Computed properties of InAsS3 (Immm)

InAsS3 was modelled from TlPS3 (Immm) by replacing Tl by In, then replacing P by As.

Structure relaxed by HSE06 in the program VASP. Relaxed separately: r2SCAN (VASP) and the machine-learned potential SevenNet-l3i5.

Computing times, on virtual CPUs of a shared AMD EPYC server
Method | k-points | One run
HSE06 (VASP) | 3×3×3 | 4.5 min on 16 CPUs
r2SCAN (VASP) | 5×5×5 | 4.5 min on 2 CPUs
revTPSS (VASP) | 5×5×5 | 12 min on 1 CPU
mTASK (VASP) | 5×5×5 | 41 min on 1 CPU
HSEsol (VASP) | 3×3×3 | 4 min on 12 CPUs
SevenNet-l3i5 | n/a | under 1 s on 1 CPU
One run is the wall time to compute the 10-atom cell from scratch, at fixed geometry with those k-points, plus any analysis of its bands, orbitals and charges, which differs between methods. Semilocal runs correct the energies, forces and stresses of HSE06 (VASP) for a coarse k-mesh, and a single run's time leaves them out.

The formation energy's elemental references include the S8 molecule.

Property | HSE06 | r2SCAN | SevenNet-l3i5
Band gap (eV) | 1.93 | 1.03 | n/a
Formation energy (eV/atom) | −0.066 | −0.116 | −0.032
Volume per atom (Å³) | 27.56 | 26.08 | 26.67
Harmonic-mean electron mass (m_e) | n/a | 0.732 | n/a
Harmonic-mean hole mass (m_e) | n/a | 0.79 | n/a

In HSE06 the gap is indirect. In VASP, PBEsol gives a band gap of 0.23 eV (while in GPAW it gives 0.14 eV). PBEsol in the program GPAW disagrees on the band gap, giving 0.14 eV. LDA in the program VASP disagrees on the harmonic-mean electron mass, giving 1.004 m_e.

At 0 K, SevenNet-l3i5 finds it unstable, with imaginary vibration at the zone centre (down to 54i cm⁻¹).

The crystal is orthorhombic (Immm). Its primitive cell in extended XYZ format, in Å:
10
Lattice="-3.6332 4.0719 4.6576 3.6332 -4.0719 4.6576 3.6332 4.0719 -4.6576" pbc="T T T"
As 0 0 3.099
As 0 0 6.216
S 0 1.626 4.658
S 3.633 2.446 0
S 1.746 0 1.941
S 1.887 4.072 2.717
S 5.52 0 1.941
S -1.887 4.072 2.717
In 0 1.972 0
In 0 6.172 0

In has 4 S at 3.27 Å; As has 4 S at 2.10 to 2.25 Å.